Relaxed structures: MoReS2Te2

The amount of Sb in MoReS2Te2 was varied, by putting it in place of one S atom (next to 2 Mo and 1 Re) in cells of 48 and 12 atoms. In each cell the atoms and the lattice relaxed.

Sb substituting for S (next to 2 Mo and 1 Re) in MoReS2Te2 (Imm2), 6.25% Sb, relaxed in r2SCAN:
48
Lattice="-7.3626 7.0423 -0.0096 7.3626 7.0423 -0.0096 0 7.056 -10.3421" pbc="T T T"
Re 0 15.465 -9.371
Re 0 19.765 -9.352
Re 0 8.435 -9.316
Re 0 12.719 -9.309
Te -1.771 10.586 -8.996
Te 1.771 10.586 -8.996
S -5.502 14.097 -9.007
S -1.87 14.088 -9.032
S 1.87 14.088 -9.032
S 5.502 14.097 -9.007
Te -1.77 17.606 -9.032
Te 1.77 17.606 -9.032
Te 0 5.238 -6.554
Te 0 15.805 -6.608
S -3.657 8.716 -6.473
S 3.657 8.716 -6.473
Te 0 8.913 -6.549
S -3.712 12.429 -6.479
Te 0 12.365 -6.549
S 3.712 12.429 -6.479
Mo -5.085 10.553 -6.169
Mo 5.085 10.553 -6.169
Mo -2.297 10.594 -6.143
Mo 2.297 10.594 -6.143
Re -3.684 9.203 -4.175
Re 3.684 9.203 -4.175
Re -3.711 11.949 -4.18
Re 3.711 11.949 -4.18
S -5.56 10.551 -3.881
S 5.56 10.551 -3.881
Te -1.898 7.061 -3.844
Te 1.898 7.061 -3.844
S -1.837 10.59 -3.845
S 1.837 10.59 -3.845
Te -1.944 14.086 -3.812
Te 1.944 14.086 -3.812
Sb 0 4.929 -1.529
Te -3.669 5.305 -1.402
Te 3.669 5.305 -1.402
Te -3.702 8.842 -1.387
Te 3.702 8.842 -1.387
S 0 1.843 -1.265
S 0 8.885 -1.341
S 0 12.233 -1.3
Mo -5.962 7.047 -0.962
Mo 5.962 7.047 -0.962
Mo -1.463 7.085 -0.994
Mo 1.463 7.085 -0.994

Sb substituting for S (next to 2 Mo and 1 Re) in MoReS2Te2 (Imm2), 6.25% Sb, relaxed in PBEsol:
48
Lattice="-7.2339 6.9819 -0.0089 7.2339 6.9819 -0.0089 0 6.9947 -10.1949" pbc="T T T"
Re 0 8.367 -9.184
Re 0 12.607 -9.173
Re 0 15.339 -9.233
Re 0 19.593 -9.221
Te -1.755 10.493 -8.874
Te 1.755 10.493 -8.874
S -5.374 13.977 -8.868
S -1.865 13.969 -8.88
S 1.865 13.969 -8.88
S 5.374 13.977 -8.868
Te -1.757 17.461 -8.911
Te 1.757 17.461 -8.911
Te 0 15.699 -6.494
Te 0 5.226 -6.449
S -3.604 8.624 -6.401
S 3.604 8.624 -6.401
Te 0 8.793 -6.438
Te 0 12.237 -6.432
S -3.632 12.34 -6.406
S 3.632 12.34 -6.406
Mo -5.01 10.472 -6.091
Mo -2.239 10.494 -6.065
Mo 2.239 10.494 -6.065
Mo 5.01 10.472 -6.091
Re -3.624 9.118 -4.111
Re 3.624 9.118 -4.111
Re -3.638 11.85 -4.117
Re 3.638 11.85 -4.117
Te -1.858 6.997 -3.785
Te 1.858 6.997 -3.785
S -5.491 10.467 -3.807
S -1.773 10.491 -3.771
S 1.773 10.491 -3.771
S 5.491 10.467 -3.807
Te -1.887 13.965 -3.772
Te 1.887 13.965 -3.772
Sb 0 4.851 -1.529
Te -3.61 5.247 -1.36
Te 3.61 5.247 -1.36
S 0 1.848 -1.271
Te -3.638 8.774 -1.347
S 0 8.826 -1.337
Te 3.638 8.774 -1.347
S 0 12.117 -1.308
Mo -5.839 6.991 -0.966
Mo -1.447 7.02 -0.986
Mo 1.447 7.02 -0.986
Mo 5.839 6.991 -0.966

Sb substituting for S (next to 2 Mo and 1 Re) in MoReS2Te2 (Imm2), 25% Sb, relaxed in r2SCAN:
12
Lattice="0 -7.0739 0.0289 3.704 -3.5578 5.2031 -3.704 3.516 5.1742" pbc="T T T"
Re 0 -5.691 1.035
Re 0 -1.371 1.059
Te 0 -5.259 3.796
Te 0 -1.7 3.869
Mo -2.23 -3.504 4.236
Mo 2.23 -3.503 4.236
S -1.843 -3.565 6.536
S 1.843 -3.565 6.536
Te 1.961 -7.09 6.592
Te -1.961 -0.017 6.563
Sb 0 -2.15 8.874
S 0 -5.279 9.105

Sb substituting for S (next to 2 Mo and 1 Re) in MoReS2Te2 (Imm2), 25% Sb, relaxed in PBEsol:
12
Lattice="0 -7.0114 0.0198 3.6366 -3.52 5.1184 -3.6366 3.4914 5.0986" pbc="T T T"
Re 0 -5.634 1.015
Re 0 -1.361 1.048
Te 0 -5.22 3.752
Te 0 -1.671 3.83
Mo -2.178 -3.465 4.155
Mo 2.178 -3.465 4.155
S -1.778 -3.524 6.449
S 1.778 -3.524 6.449
Te 1.906 -7.02 6.472
Te -1.906 -0.009 6.452
Sb 0 -2.149 8.708
S 0 -5.198 8.935
